Relaxed structures: LuF3

Shear strain was applied to LuF3 between [1-100] and [11-20]. The strain is the decrease of the right angle between them, in hundredths of a radian. Only the atoms relaxed in the strained cells.

LuF3 (P-3m1), relaxed in PBEsol (VASP):
{"group": "P-3m1", "cell": {"a": 3.868, "c": 4.27}, "sites": [["F", "1a", 0, 0, 0], ["F", "2d", "1/3", "2/3", 0.6081], ["Lu", "1b", 0, 0, 0.5]]}

LuF3 (P-3m1), relaxed in LDA (GPAW):
{"group": "P-3m1", "cell": {"a": 3.796, "c": 4.214}, "sites": [["F", "1a", 0, 0, 0], ["F", "2d", "1/3", "2/3", 0.615], ["Lu", "1b", 0, 0, 0.5]]}

LuF3 (P-3m1), relaxed in PBEsol+D3(BJ) (SIESTA):
{"group": "P-3m1", "cell": {"a": 3.841, "c": 4.245}, "sites": [["F", "1a", 0, 0, 0], ["F", "2d", "1/3", "2/3", 0.6146], ["Lu", "1b", 0, 0, 0.5]]}

LuF3 (P-3m1), +1.5% shear strain between [1-100] and [11-20], relaxed in PBEsol (VASP):
{"group": "P-1", "cell": {"a": 3.843, "b": 3.868, "c": 4.27, "alpha": 90.0, "beta": 90.0, "gamma": 119.35}, "sites": [["F", "1a", 0, 0, 0], ["F", "2i", 0.3334, 0.6668, 0.3918], ["Lu", "1b", 0, 0, 0.5]]}

LuF3 (P-3m1), +1.5% shear strain between [1-100] and [11-20], relaxed in PBEsol+D3(BJ) (SIESTA):
{"group": "P-1", "cell": {"a": 3.816, "b": 3.841, "c": 4.245, "alpha": 90.0, "beta": 90.0, "gamma": 119.35}, "sites": [["F", "1a", 0, 0, 0], ["F", "2i", 0.3334, 0.6667, 0.3852], ["Lu", "1b", 0, 0, 0.5]]}

LuF3 (P-3m1), +3% shear strain between [1-100] and [11-20], relaxed in PBEsol (VASP):
{"group": "P-1", "cell": {"a": 3.818, "b": 3.868, "c": 4.27, "alpha": 90.0, "beta": 90.0, "gamma": 118.71}, "sites": [["F", "1a", 0, 0, 0], ["F", "2i", 0.3335, 0.6669, 0.3915], ["Lu", "1b", 0, 0, 0.5]]}

LuF3 (P-3m1), +3% shear strain between [1-100] and [11-20], relaxed in PBEsol+D3(BJ) (SIESTA):
{"group": "P-1", "cell": {"a": 3.791, "b": 3.841, "c": 4.245, "alpha": 90.0, "beta": 90.0, "gamma": 118.71}, "sites": [["F", "1a", 0, 0, 0], ["F", "2i", 0.3337, 0.6667, 0.3849], ["Lu", "1b", 0, 0, 0.5]]}

LuF3 (P-3m1), +4.5% shear strain between [1-100] and [11-20], relaxed in PBEsol (VASP):
{"group": "P-1", "cell": {"a": 3.793, "b": 3.869, "c": 4.27, "alpha": 90.0, "beta": 90.0, "gamma": 118.05}, "sites": [["F", "1a", 0, 0, 0], ["F", "2i", 0.3338, 0.6671, 0.3909], ["Lu", "1b", 0, 0, 0.5]]}

LuF3 (P-3m1), +4.5% shear strain between [1-100] and [11-20], relaxed in LDA (GPAW):
{"group": "P-1", "cell": {"a": 3.721, "b": 3.796, "c": 4.215, "alpha": 90.0, "beta": 90.0, "gamma": 118.05}, "sites": [["F", "1a", 0, 0, 0], ["F", "2i", 0.3338, 0.6661, 0.384], ["Lu", "1b", 0, 0, 0.5]]}

LuF3 (P-3m1), +4.5% shear strain between [1-100] and [11-20], relaxed in PBEsol+D3(BJ) (SIESTA):
{"group": "P-1", "cell": {"a": 3.766, "b": 3.842, "c": 4.245, "alpha": 90.0, "beta": 90.0, "gamma": 118.05}, "sites": [["F", "1a", 0, 0, 0], ["F", "2i", 0.3339, 0.6665, 0.3844], ["Lu", "1b", 0, 0, 0.5]]}
